Relaxed structures: Mg2ZnO3

The Mg and Zn atoms of Mg2ZnO3 were arranged in different patterns on the sites that they share. All patterns used one cell of 12 atoms with 6 of these sites, and the atoms and the lattice relaxed.

Mg2ZnO3 (P63/mmc), relaxed in r2SCAN:
{"group": "P6_3/mmc", "cell": {"a": 3.476, "c": 12.718}, "sites": [["Mg", "4f", "1/3", "2/3", 0.5841], ["O", "2d", "1/3", "2/3", 0.75], ["O", "4f", "1/3", "2/3", 0.0815], ["Zn", "2c", "1/3", "2/3", 0.25]]}

Mg2ZnO3 (P63/mmc), relaxed in PBEsol:
{"group": "P6_3/mmc", "cell": {"a": 3.481, "c": 12.733}, "sites": [["Mg", "4f", "1/3", "2/3", 0.5844], ["O", "2d", "1/3", "2/3", 0.75], ["O", "4f", "1/3", "2/3", 0.0816], ["Zn", "2c", "1/3", "2/3", 0.25]]}
